SrNi2C2 (Fddd)

The starting structure is that of SrIr2B2 (Fddd), with Ir replaced by Ni, and B replaced by C.

VASP relaxed the atoms and the lattice in PBE, with PBE PAW potentials (C, Ni_pv, Sr_sv), a 520 eV cutoff, Gaussian smearing of 0.1 eV and 6×6×6 k-points along the computed cell's own vectors. The spins are collinear and spin–orbit coupling is left out, so no moment has an orbital part. An atom's moment is the part within a sphere round it, so the atoms' moments needn't add up to the cell's.

Computing times, on virtual CPUs of a shared Intel Xeon server
Method | k-points | Work | Runs | Total CPU time
PBE (VASP) | 6×6×6 | 1 cell of 10 atoms, relaxed | 6 | 2.4 h
A total includes any relaxation, mostly from another method's geometry, and further runs for band edges, spin states, other properties or references, whose cells and meshes can differ.

A machine-learned potential finds that the relaxed structure, once disturbed, distorts and gains about 6 meV per atom or more. The PBE formation energy is against the pure elements, each relaxed by the same method, and has no fitted corrections. In a test on known compounds, such values lay typically 0.05 eV per atom from measured enthalpies, and over 0.18 in one case of ten.

The crystal is orthorhombic, Fddd (No. 70, origin choice 1), with a = 5.890 Å, b = 9.165 Å, c = 9.195 Å. These and the sites are of the conventional cell, and the computed one has 10 atoms.

Element | Site | Position | Spin moment in PBE (μB)
C | 16f | 0, 0.1735, 0 | 0.00
Ni | 16g | 0, 0, 0.1352 | 0.00
Sr | 8b | 0, 0, 1/2 | 0.00

Property | Method and value
Net spin moment of the 10-atom cell | PBE gives 0.00 μB
Formation energy | PBE gives 0.255 eV/atom
Volume | PBE gives 12.41 Å³ per atom

In PBE the state given has no atom with a moment of 0.1 μB or more, and no gap or one of under 0.1 eV. Its spins started with sizes of 1.5 μB on Ni. The crystal was first relaxed from a start with parallel spins, and two other patterns of signs were then tried at that geometry. Both ended with much the same moments as the first. An order that wasn't tried may lie lower. The relaxation kept the symmetry of the atoms and their starting spins. Any distortions of under 0.02 Å were then averaged out.

As the formation energy is positive, the crystal is unstable against its elements in this method.